CrMn2AlN (P4/mmm)

CrMn2AlN was built from CrMn2GaN (Pmm2; itself made from Mn3GaN by substitution) by rearranging the Cr and Mn atoms into a pattern of space group P4/mmm, then replacing Ga by Al.

LDA: plane-wave DFT (Quantum ESPRESSO), gave the structure
PET-OMat-S: machine-learned potential, relaxed for itself
rSCAN: meta-GGA DFT (VASP), at the LDA geometry

Computing times, on virtual CPUs of a shared Intel Xeon (Granite Rapids) server
Method | k-points | One run
LDA (Quantum ESPRESSO) | 8×8×4 | 3.7 min on 8 CPUs
rSCAN (VASP) | 8×8×4 | not given
PET-OMat-S | n/a | under 1 s on 1 CPU
One run is the wall time to compute the 10-atom cell from scratch, at fixed geometry with those k-points, plus any analysis of its bands, orbitals and charges, which differs between methods.

The density of states is a broadened average over interpolated bands, and can be 20% or more from the value at the Fermi level itself. The formation energy's elemental references include antiferromagnetic fcc Mn. The spins were started parallel, and another order may lie lower.

The crystal is tetragonal (P4/mmm). Its primitive cell in POSCAR format:
CrMn2AlN
1.0
-3.716 0 0
0 -3.716 0
0 0 7.4214
N Cr Mn Al
2 2 4 2
Direct
0.5 0.5 0.2495
0.5 0.5 0.7495
0 0.5 0.2495
0.5 0 0.2495
0.5 0.5 0.5013
0.5 0.5 0.9976
0.5 0 0.7495
0 0.5 0.7495
0 0 0.9932
0 0 0.5057

Formation energy (eV/atom): LDA gives −0.529, PET-OMat-S gives −0.386
Spin moment per atom (μB): LDA gives 0.42, rSCAN gives 0.72
Volume per atom (Å³): LDA gives 10.25, PET-OMat-S gives 10.97
Bulk modulus (GPa): PET-OMat-S gives 172
Density of states at E_F (states/eV per atom): LDA gives 0.96, rSCAN gives 0.60

It has no band gap in LDA, and the states at the Fermi level are mainly Mn d and Cr d. r2SCAN+rVV10 in our DFT code has no result, as it didn't converge within the allowed steps.

At 0 K, PET-OMat-S finds no imaginary vibration in a supercell of 40 atoms.